Monoclinic InGaS3 from first principles

This crystal was built from InGaSe3 (P21/m) by replacing Se by S.

Method
rVV10: plane-wave DFT (our DFT code), gave the structure
HSE06+D3(BJ): hybrid DFT (our DFT code), relaxed for itself
MVS: meta-GGA DFT (VASP), at the rVV10 geometry

Computing times, on virtual CPUs of a shared AMD EPYC server
Method | k-points | One run
rVV10 (our DFT code) | 4×6×3 | 39 s on 1 CPU
MVS (VASP) | 4×6×3 | not given
HISS (our DFT code) | 2×4×1 | 43 s on 1 CPU
HSE06+D3(BJ) (our DFT code) | 3×4×2 | 48 s on 1 CPU
HSE06+D3(BJ) (VASP) | 2×4×1 | not given
One run is the wall time to compute the 10-atom cell from scratch, at fixed geometry with those k-points, plus any analysis of its bands, orbitals and charges, which differs between methods. Semilocal runs correct the energies, forces and stresses of HSE06+D3(BJ) (our DFT code) for a coarse k-mesh, and a single run's time leaves them out.

An atom moved by 0.9 Å as the cell relaxed, so its bonds may not be those that it was built with. The formation energy's elemental references include the S8 molecule. HSE06+D3(BJ) (our DFT code): In tests on layered crystals, this functional made a layer's own lattice about 1% too small, and put the layers about 3% too close. MVS is the meta-GGA “made very simple”, a forerunner of SCAN. The HSE06+D3(BJ) k-mesh is coarse, which can put its gap about 0.1 eV off. The geometry comes from the rVV10 functional, which tends to make lattice constants too large, by up to about 3%.

Structure
The crystal is monoclinic (P21/m). Its primitive cell in fractional coordinates:
a, b, c = 6.366, 3.782, 10.772 Å; α, β, γ = 90°, 112.58°, 90°
Ga 0.1073 0.75 0.7685
Ga 0.8927 0.25 0.2315
S 0.7732 0.75 0.5641
S 0.2268 0.25 0.4359
S 0.4793 0.75 0.7995
S 0.5207 0.25 0.2005
S 0.9703 0.75 0.1285
S 0.0297 0.25 0.8715
In 0.3921 0.75 0.3206
In 0.6079 0.25 0.6794

Stability
At 0 K, rVV10 finds no imaginary vibration at the zone centre.

Properties
Property | rVV10 | HSE06+D3(BJ) | MVS
Band gap (eV) | 1.62 | 2.81 | 2.65
Formation energy (eV/atom) | −0.686 | −0.822 | n/a
Volume per atom (Å³) | 23.95 | 22.20 | n/a
Bulk modulus (GPa) | 29 | n/a | n/a

In rVV10 the gap is nearly direct; the valence edge is mainly S p. r2SCAN+D3(BJ) in our DFT code has no result, as its relaxation didn't settle in 14 steps. r2SCAN+D3(BJ) in the program VASP has no result, as its relaxation didn't settle in 14 steps.

Experiment
A sample of this composition has been made, with a cell that fits P65 (Toksumakov et al., 2022).